Crystal record: Cr4B6O15 (P1)

The starting structure is that of Al4B6O15 (R3), with Al replaced by Cr.

Method
VASP relaxed the atoms and the lattice in PBE+U, with PBE PAW potentials (B, O, Cr_pv), a 520 eV cutoff, Gaussian smearing of 0.05 eV, U = 3.7 eV on Cr d and 4×4×4 k-points along the computed cell's own vectors. r2SCAN was run once at that geometry, with no U, from the same starting spins. Its potential for Cr has the 3p shell in the core. The spins are collinear and spin–orbit coupling is left out, so no moment has an orbital part. An atom's moment is the part within a sphere round it, so the atoms' moments needn't add up to the cell's. In a test, such moments on V to Ni lay typically 0.2 to 0.4 μB from measured ordered moments. In a test, a search of spin orders like the one below ended with antiparallel spins for three in four known antiferromagnets, and with parallel ones for seven in eight ferromagnets.

Computing times, on virtual CPUs of a shared Intel Xeon server
Method | k-points | Work | Runs | Total CPU time
PBE+U (VASP) | 4×4×4 | 1 cell of 25 atoms, relaxed | 6 | 2.8 h
r2SCAN (VASP) | 4×4×4 | 1 cell of 25 atoms, fixed geometry | 1 | 68 min
A total includes any relaxation, mostly from another method's geometry, and further runs for band edges, spin states, other properties or references, whose cells and meshes can differ.

The relaxed crystal lies within 0.1 Å of the higher symmetry R3. In a test of crystals so near a higher symmetry, about one in twenty had stopped over 1 meV per atom short of its minimum. The PBE+U formation energy is against the pure elements, each relaxed by the same method but with no U on Cr. It includes the fitted corrections of Wang et al. (2021) that the Materials Project uses: −0.687 eV for each O and −1.999 eV for each Cr. In a test on known compounds, such values lay typically 0.05 eV per atom from measured enthalpies, and over 0.18 in one case of ten. It doesn't show whether the crystal is stable against other compounds.

Structure
The crystal is triclinic (P1). Its 25-atom cell in fractional coordinates:
a, b, c = 7.298, 7.298, 7.298 Å; α, β, γ = 111.06°, 111.14°, 110.99°
B 0.7259 0.8196 0.4981
B 0.4997 0.7276 0.8207
B 0.8192 0.4984 0.7261
B 0.4792 0.4026 0.1465
B 0.1476 0.4794 0.4035
B 0.402 0.1461 0.4792
O 0.4789 0.9187 0.8944
O 0.6019 0.3134 0.5101
O 0.3148 0.5109 0.6041
O 0.5099 0.6028 0.3134
O 0.9171 0.894 0.4778
O 0.7102 0.7574 0.964
O 0.7558 0.963 0.7084
O 0.1849 0.9937 0.2658
O 0.9955 0.2667 0.1864
O 0.2663 0.1859 0.994
O 0.6615 0.4192 0.1219
O 0.4192 0.1211 0.6616
O 0.1219 0.6612 0.4197
O 0.9619 0.7083 0.7552
O 0.8944 0.4784 0.9176
Cr 0.1956 0.9133 0.7075
Cr 0.709 0.1971 0.9144
Cr 0.9142 0.7074 0.1969
Cr 0.9952 0.9954 0.9944

Spin moments in μB, in the same order of atoms:
PBE+U: 0.00 0.00 0.00 0.00 0.00 0.00 −0.02 0.00 0.00 0.00 0.00 0.00 0.01 0.02 0.00 0.00 0.00 −0.03 0.00 0.00 0.00 2.92 2.92 −2.92 −2.91
r2SCAN: 0.00 0.00 0.00 0.00 0.00 0.00 0.00 0.00 0.00 0.00 0.00 −0.01 0.01 0.00 0.00 0.00 0.00 −0.01 0.01 0.01 0.00 2.86 2.86 −2.86 −2.85

Results
Net spin moment of the 25-atom cell: PBE+U gives 0.00 μB, r2SCAN gives 0.00 μB
Formation energy: PBE+U gives −2.644 eV/atom
Volume: PBE+U gives 11.21 Å³ per atom

In PBE+U the state given has antiparallel spins that cancel, and a gap at the computed k-points. Its spins started with sizes of 4 μB on Cr. The crystal was first relaxed from a start with parallel spins, and two other patterns of signs were then tried at that geometry. The lower lay 12 meV per atom of Cr below the first state, so it was relaxed in its turn and is the one given. The first had parallel spins, with a net moment of 12.00 μB for this cell. An order that wasn't tried may lie lower. The relaxation kept the symmetry of the atoms and their starting spins. Any distortions of under 0.02 Å were then averaged out. The crystal started in the space group R3 and ended in P1. That change may belong to this one state at 0 K, and need not be seen in a sample.